Relaxed structures: DyAlO3

In DyAlO3, every Dy atom was replaced by Y or La. Each began in the structure of DyAlO3, and the atoms and the lattice relaxed within its symmetry.

DyAlO3 (R-3c), spin-polarized, relaxed in PBE (VASP):
{"group": "R-3c", "cell": {"a": 5.313, "c": 12.783}, "sites": [["Al", "6b", 0, 0, 0], ["Dy", "6a", 0, 0, 0.25], ["O", "18e", 0, 0.4275, 0.25]]}

LaAlO3 (R-3c), held on the lattice of DyAlO3, relaxed in PBE (VASP):
{"group": "R-3c", "cell": {"a": 5.313, "c": 12.783}, "sites": [["Al", "6b", 0, 0, 0], ["La", "6a", 0, 0, 0.25], ["O", "18e", 0, 0.4693, 0.25]]}
